Relaxed structures: YTaO4

Biaxial strain was applied to YTaO4 in the (001) plane. Positive strain is tensile. Indices refer to the conventional cell of the ordered crystal (P2/c). The atoms and the rest of the lattice relaxed, so that the only stress is the imposed one.

YTaO4 (P2/c), -1.2% biaxial strain in the (001) plane, relaxed in PBEsol (VASP):
{"group": "P2/c", "cell": {"a": 5.043, "b": 5.357, "c": 5.328, "beta": 96.52}, "sites": [["O", "4g", 0.2362, 0.0583, 0.5136], ["O", "4g", 0.2492, 0.4242, 0.9034], ["Ta", "2e", 0, 0.1967, 0.75], ["Y", "2f", 0.5, 0.2648, 0.25]]}

YTaO4 (P2/c), +1.2% biaxial strain in the (001) plane, relaxed in PBEsol (VASP):
{"group": "P2/c", "cell": {"a": 5.166, "b": 5.487, "c": 5.246, "beta": 96.81}, "sites": [["O", "4g", 0.2297, 0.0642, 0.502], ["O", "4g", 0.2511, 0.4147, 0.8991], ["Ta", "2e", 0, 0.1927, 0.75], ["Y", "2f", 0.5, 0.2671, 0.25]]}

YTaO4 (P2/c), +2.4% biaxial strain in the (001) plane, relaxed in PBEsol (VASP):
{"group": "P2/c", "cell": {"a": 5.227, "b": 5.552, "c": 5.205, "beta": 96.74}, "sites": [["O", "4g", 0.2257, 0.0682, 0.495], ["O", "4g", 0.2518, 0.4096, 0.8978], ["Ta", "2e", 0, 0.1912, 0.75], ["Y", "2f", 0.5, 0.2688, 0.25]]}

YTaO4 (P2/c), +2.4% biaxial strain in the (001) plane, other dimensions held, relaxed in PBEsol (VASP):
{"group": "P2/c", "cell": {"a": 5.227, "b": 5.552, "c": 5.288, "beta": 96.9}, "sites": [["O", "4g", 0.225, 0.0695, 0.495], ["O", "4g", 0.2525, 0.4075, 0.896], ["Ta", "2e", 0, 0.1888, 0.75], ["Y", "2f", 0.5, 0.2706, 0.25]]}
